Orthorhombic TaTiCo6Al4 from first principles

This crystal was modelled from TiCo3Al2 (Pmma; itself made from CoAl by substitution) by replacing 50% of the Ti by Ta in an ordered pattern.

PBE: plane-wave DFT, gave the structure
MACE-MPA-0: machine-learned potential, relaxed for itself
r2SCAN: meta-GGA DFT, at the PBE geometry

Computing times, on virtual CPUs of a shared Intel Xeon (Granite Rapids) server
Method | k-points | One run
PBE | 6×11×4 | 2.6 min on 8 CPUs
r2SCAN | 6×11×4 | 3.7 min on 6 CPUs
MACE-MPA-0 | n/a | under 1 s on 1 CPU
One run is the wall time to compute the 12-atom cell from scratch, at fixed geometry with those k-points, plus any analysis of its bands, orbitals and charges, which differs between methods.

The density of states is a broadened average over interpolated bands, and can be 20% or more from the value at the Fermi level itself. Bulk TaTiCo6Al4 was computed with parallel spins. At its relaxed geometry under PBE, the lower of two antiparallel starts ends within 15 meV per magnetic atom, so the true order is left open.

data_TaTiCo6Al4
_symmetry_space_group_name_H-M 'Pmm2'
_symmetry_Int_Tables_number 25
_cell_length_a 2.948
_cell_length_b 5.821
_cell_length_c 8.739
_cell_angle_alpha 90
_cell_angle_beta 90
_cell_angle_gamma 90
loop_
_atom_site_label
_atom_site_fract_x
_atom_site_fract_y
_atom_site_fract_z
Al1 0 0 0.1681
Al2 0 0.5 0.829
Al3 0 0.5 0.5036
Al4 0 0 0.5018
Ta1 0 0.5 0.1689
Ti1 0 0 0.8272
Co1 0.5 0.2482 0.9979
Co2 0.5 0.2466 0.6666
Co3 0.5 0.2506 0.3362

At 0 K, MACE-MPA-0 finds no imaginary vibration in a supercell of 24 atoms.

Formation energy (eV/atom): PBE gives −0.506, MACE-MPA-0 gives −0.509
Spin moment per atom (μB): PBE gives 0.25, r2SCAN gives 0.28
Volume per atom (Å³): PBE gives 12.50, MACE-MPA-0 gives 12.38
Bulk modulus (GPa): MACE-MPA-0 gives 193
Density of states within 0.4 eV of E_F (states/eV per atom): PBE gives 0.52, r2SCAN gives 0.33

It has no band gap in PBE, and the states at the Fermi level are mainly Co d. The force field EAM has no result, as it relaxes the crystal to another structure.